Relaxed structures: MgSiN2

In MgSiN2, every N atom was replaced by P or As. Each began in the structure of MgSiN2, and the atoms and the lattice relaxed within its symmetry.

MgSiP2 (P3m1), relaxed in PBE (ABINIT):
{"group": "P3m1", "cell": {"a": 3.889, "c": 6.641}, "sites": [["Mg", "1a", 0, 0, 0.4902], ["P", "1a", 0, 0, 0.8875], ["P", "1c", "2/3", "1/3", 0.3529], ["Si", "1c", "2/3", "1/3", 0.0293]]}

MgSiAs2 (P3m1), relaxed in PBE (ABINIT):
{"group": "P3m1", "cell": {"a": 4.081, "c": 6.871}, "sites": [["As", "1a", 0, 0, 0.8848], ["As", "1c", "2/3", "1/3", 0.36], ["Mg", "1a", 0, 0, 0.4865], ["Si", "1c", "2/3", "1/3", 0.0287]]}
